Relaxed structures: Na2LiRhH6

In Na2LiRhH6, a fraction x of the Na atoms was replaced by K. Every composition used one cell of 10 atoms with 2 of these sites, and the atoms and the lattice relaxed.

Na2LiRhH6 (Fm-3m), relaxed in LDA (VASP):
{"group": "Fm-3m", "cell": {"a": 7.083}, "sites": [["H", "24e", 0, 0, 0.2674], ["Li", "4a", 0, 0, 0], ["Na", "8c", 0.25, 0.25, 0.25], ["Rh", "4b", 0, 0, 0.5]]}

Na2LiRhH6 (Fm-3m), relaxed in mBEEF (VASP):
{"group": "Fm-3m", "cell": {"a": 7.218}, "sites": [["H", "24e", 0, 0, 0.2711], ["Li", "4a", 0, 0, 0], ["Na", "8c", 0.25, 0.25, 0.25], ["Rh", "4b", 0, 0, 0.5]]}

KNaLiRhH6 (F-43m), relaxed in LDA (VASP):
{"group": "F-43m", "cell": {"a": 7.389}, "sites": [["H", "24f", 0, 0, 0.2748], ["K", "4d", 0.25, 0.25, 0.75], ["Li", "4a", 0, 0, 0], ["Na", "4c", 0.25, 0.25, 0.25], ["Rh", "4b", 0, 0, 0.5]]}

KNaLiRhH6 (F-43m), relaxed in r2SCAN (GPAW):
{"group": "F-43m", "cell": {"a": 7.525}, "sites": [["H", "24f", 0, 0, 0.2782], ["K", "4d", 0.25, 0.25, 0.75], ["Li", "4a", 0, 0, 0], ["Na", "4c", 0.25, 0.25, 0.25], ["Rh", "4b", 0, 0, 0.5]]}

KNaLiRhH6 (F-43m), relaxed in mBEEF (VASP):
{"group": "F-43m", "cell": {"a": 7.575}, "sites": [["H", "24f", 0, 0, 0.2793], ["K", "4d", 0.25, 0.25, 0.75], ["Li", "4a", 0, 0, 0], ["Na", "4c", 0.25, 0.25, 0.25], ["Rh", "4b", 0, 0, 0.5]]}

KNaLiRhH6 (F-43m), relaxed in HSE06 (VASP):
{"group": "F-43m", "cell": {"a": 7.546}, "sites": [["H", "24f", 0, 0, 0.2785], ["K", "4d", 0.25, 0.25, 0.75], ["Li", "4a", 0, 0, 0], ["Na", "4c", 0.25, 0.25, 0.25], ["Rh", "4b", 0, 0, 0.5]]}

K2LiRhH6 (Fm-3m), relaxed in LDA (VASP):
{"group": "Fm-3m", "cell": {"a": 7.647}, "sites": [["H", "24e", 0, 0, 0.281], ["K", "8c", 0.25, 0.25, 0.25], ["Li", "4a", 0, 0, 0], ["Rh", "4b", 0, 0, 0.5]]}

K2LiRhH6 (Fm-3m), relaxed in r2SCAN (GPAW):
{"group": "Fm-3m", "cell": {"a": 7.791}, "sites": [["H", "24e", 0, 0, 0.2842], ["K", "8c", 0.25, 0.25, 0.25], ["Li", "4a", 0, 0, 0], ["Rh", "4b", 0, 0, 0.5]]}

K2LiRhH6 (Fm-3m), relaxed in mBEEF (VASP):
{"group": "Fm-3m", "cell": {"a": 7.893}, "sites": [["H", "24e", 0, 0, 0.2864], ["K", "8c", 0.25, 0.25, 0.25], ["Li", "4a", 0, 0, 0], ["Rh", "4b", 0, 0, 0.5]]}

K2LiRhH6 (Fm-3m), relaxed in HSE06 (VASP):
{"group": "Fm-3m", "cell": {"a": 7.829}, "sites": [["H", "24e", 0, 0, 0.285], ["K", "8c", 0.25, 0.25, 0.25], ["Li", "4a", 0, 0, 0], ["Rh", "4b", 0, 0, 0.5]]}
